Relaxed structures: TiGa

In TiGa, every Ti atom was replaced by Mn or Ta. Each began in the structure of TiGa, and the atoms and the lattice relaxed within its symmetry.

MnGa (P4/mmm), spin-polarized, relaxed in PBEsol (GPAW):
{"group": "P4/mmm", "cell": {"a": 2.688, "c": 3.581}, "sites": [["Ga", "1a", 0, 0, 0], ["Mn", "1d", 0.5, 0.5, 0.5]]}

TaGa (P4/mmm), unstable to distortion according to a learned potential, relaxed in PBEsol (GPAW):
{"group": "P4/mmm", "cell": {"a": 2.818, "c": 4.082}, "sites": [["Ga", "1a", 0, 0, 0], ["Ta", "1d", 0.5, 0.5, 0.5]]}

MnGa (P4/mmm), held on the lattice of TiGa, spin-polarized, relaxed in PBEsol (GPAW):
{"group": "P4/mmm", "cell": {"a": 2.785, "c": 3.922}, "sites": [["Ga", "1a", 0, 0, 0], ["Mn", "1d", 0.5, 0.5, 0.5]]}
